Relaxed structures: FeTaP2I2

Biaxial strain was applied to FeTaP2I2 in the (0001) plane. Positive strain is tensile. Indices refer to the conventional cell of the ordered crystal (P-6m2). The atoms and the rest of the lattice relaxed, so that the only stress is the imposed one.

FeTaP2I2 (P-6m2), spin-polarized, relaxed in PBE+D3(BJ) (VASP):
{"group": "P-6m2", "cell": {"a": 3.43, "c": 12.002}, "sites": [["Fe", "1f", "2/3", "1/3", 0.5], ["I", "2i", "2/3", "1/3", 0.1674], ["P", "2h", "1/3", "2/3", 0.4057], ["Ta", "1c", "1/3", "2/3", 0]]}

FeTaP2I2 (P-6m2), -1.6% biaxial strain in the (0001) plane, spin-polarized, relaxed in PBE+D3(BJ) (VASP):
{"group": "P-6m2", "cell": {"a": 3.375, "c": 12.024}, "sites": [["Fe", "1f", "2/3", "1/3", 0.5], ["I", "2i", "2/3", "1/3", 0.1687], ["P", "2h", "1/3", "2/3", 0.404], ["Ta", "1c", "1/3", "2/3", 0]]}

FeTaP2I2 (P-6m2), -0.8% biaxial strain in the (0001) plane, spin-polarized, relaxed in PBE+D3(BJ) (VASP):
{"group": "P-6m2", "cell": {"a": 3.403, "c": 12.013}, "sites": [["Fe", "1f", "2/3", "1/3", 0.5], ["I", "2i", "2/3", "1/3", 0.168], ["P", "2h", "1/3", "2/3", 0.4049], ["Ta", "1c", "1/3", "2/3", 0]]}

FeTaP2I2 (P-6m2), +0.8% biaxial strain in the (0001) plane, spin-polarized, relaxed in PBE+D3(BJ) (VASP):
{"group": "P-6m2", "cell": {"a": 3.458, "c": 11.989}, "sites": [["Fe", "1f", "2/3", "1/3", 0.5], ["I", "2i", "2/3", "1/3", 0.1667], ["P", "2h", "1/3", "2/3", 0.4065], ["Ta", "1c", "1/3", "2/3", 0]]}

FeTaP2I2 (P-6m2), +1.6% biaxial strain in the (0001) plane, spin-polarized, relaxed in PBE+D3(BJ) (VASP):
{"group": "P-6m2", "cell": {"a": 3.485, "c": 11.98}, "sites": [["Fe", "1f", "2/3", "1/3", 0.5], ["I", "2i", "2/3", "1/3", 0.166], ["P", "2h", "1/3", "2/3", 0.4074], ["Ta", "1c", "1/3", "2/3", 0]]}

FeTaP2I2 (P-6m2), +1.6% biaxial strain in the (0001) plane, other dimensions held, spin-polarized, relaxed in PBE+D3(BJ) (VASP):
{"group": "P-6m2", "cell": {"a": 3.485, "c": 12.0}, "sites": [["Fe", "1f", "2/3", "1/3", 0.5], ["I", "2i", "2/3", "1/3", 0.1658], ["P", "2h", "1/3", "2/3", 0.4075], ["Ta", "1c", "1/3", "2/3", 0]]}
